Relaxed structures: Y3NiAg2

In Y3NiAg2, every Ni atom was replaced by Co, Pd or Pt. Each began in the structure of Y3NiAg2, and the atoms and the lattice relaxed within its symmetry.

Y3NiAg2 (P4/mmm), relaxed in PBEsol (VASP):
{"group": "P4/mmm", "cell": {"a": 3.444, "c": 10.827}, "sites": [["Ag", "2h", 0.5, 0.5, 0.1736], ["Ni", "1d", 0.5, 0.5, 0.5], ["Y", "1a", 0, 0, 0], ["Y", "2g", 0, 0, 0.3512]]}

Y3CoAg2 (P4/mmm), spin-polarized, relaxed in PBEsol (VASP):
{"group": "P4/mmm", "cell": {"a": 3.418, "c": 10.9}, "sites": [["Ag", "2h", 0.5, 0.5, 0.1744], ["Co", "1d", 0.5, 0.5, 0.5], ["Y", "1a", 0, 0, 0], ["Y", "2g", 0, 0, 0.3526]]}

Y3PdAg2 (P4/mmm), relaxed in r2SCAN (VASP):
{"group": "P4/mmm", "cell": {"a": 3.559, "c": 10.905}, "sites": [["Ag", "2h", 0.5, 0.5, 0.1695], ["Pd", "1d", 0.5, 0.5, 0.5], ["Y", "1a", 0, 0, 0], ["Y", "2g", 0, 0, 0.3438]]}

Y3PdAg2 (P4/mmm), relaxed in PBEsol (VASP):
{"group": "P4/mmm", "cell": {"a": 3.517, "c": 10.776}, "sites": [["Ag", "2h", 0.5, 0.5, 0.1698], ["Pd", "1d", 0.5, 0.5, 0.5], ["Y", "1a", 0, 0, 0], ["Y", "2g", 0, 0, 0.3436]]}

Y3PtAg2 (P4/mmm), relaxed in PBEsol (VASP):
{"group": "P4/mmm", "cell": {"a": 3.517, "c": 10.736}, "sites": [["Ag", "2h", 0.5, 0.5, 0.1691], ["Pt", "1d", 0.5, 0.5, 0.5], ["Y", "1a", 0, 0, 0], ["Y", "2g", 0, 0, 0.3461]]}
